Relaxed structures: HfWO5

In HfWO5, a fraction x of the W atoms was replaced by Mo. Every composition used one cell of 14 atoms with 2 of these sites, and the atoms and the lattice relaxed.

HfMoO5 (Pm), relaxed in PBEsol (VASP):
{"group": "Pm", "cell": {"a": 3.913, "b": 3.762, "c": 6.454, "beta": 98.52}, "sites": [["Hf", "1a", 0.2957, 0, 0.2069], ["Mo", "1a", 0.7335, 0, 0.7832], ["O", "1a", 0.2013, 0, 0.8384], ["O", "1a", 0.6027, 0, 0.5094], ["O", "1a", 0.7521, 0, 0.0928], ["O", "1b", 0.2245, 0.5, 0.2741], ["O", "1b", 0.6902, 0.5, 0.7951]]}
